Computed properties of KNaSbNbO6 (F-43m)

KNaSbNbO6 was built from K2TaNbO6 (Fm-3m) by replacing Ta by Sb, then replacing 50% of the K by Na in an ordered pattern.

The geometry is from PBE (VASP, 520 eV cutoff) under symmetry constraints. Single-point runs followed with G0W0@PBE (VASP) and r2SCAN (GPAW). Values from the machine-learned potential SevenNet-0 follow a separate relaxation.

Computing times, on virtual CPUs of a shared server
Method | k-points | One run
PBE (VASP) | 5×5×5 | not given
r2SCAN (GPAW) | 5×5×5 | 4.8 min on 2 CPUs
HSE06@PBE (GPAW) | 3×3×3 | 97 s on 2 CPUs
G0W0@PBE (VASP) | 2×2×2 | not given
SevenNet-0 | n/a | 1 s on 1 CPU
One run is the wall time to compute the 10-atom cell from scratch, at fixed geometry with those k-points, plus any analysis of its bands, orbitals and charges, which differs between methods.

The G0W0@PBE gap is rough, as its k-mesh is coarse.

data_KNaSbNbO6
_symmetry_space_group_name_H-M 'F-43m'
_symmetry_Int_Tables_number 216
_cell_length_a 7.983
_cell_length_b 7.983
_cell_length_c 7.983
_cell_angle_alpha 90
_cell_angle_beta 90
_cell_angle_gamma 90
loop_
_atom_site_label
_atom_site_fract_x
_atom_site_fract_y
_atom_site_fract_z
O1 0 0 0.2493
Na1 0.25 0.25 0.75
K1 0.25 0.25 0.25
Nb1 0 0 0
Sb1 0 0 0.5

Nb has 6 O at 1.99 Å; Sb has 6 O at 2.00 Å.

Property | Method and value
Band gap (eV) | PBE gives 2.24, G0W0@PBE gives 3.81, r2SCAN gives 2.84
Formation energy (eV/atom) | PBE gives −2.044, SevenNet-0 gives −2.012
Volume per atom (Å³) | PBE gives 12.72, SevenNet-0 gives 12.95
Mean static permittivity | PBE gives 37.1
Bulk modulus (GPa) | PBE gives 167, SevenNet-0 gives 161
Harmonic-mean electron mass (m_e) | PBE gives 0.345, r2SCAN gives 0.342
Mean electronic permittivity | PBE gives 4.75

In PBE the gap is nearly direct; the valence edge is mainly O p; the conduction edge is mainly Nb d and Sb s.

At 0 K, PBE finds it unstable, with imaginary vibration at the zone centre (down to 33i cm⁻¹).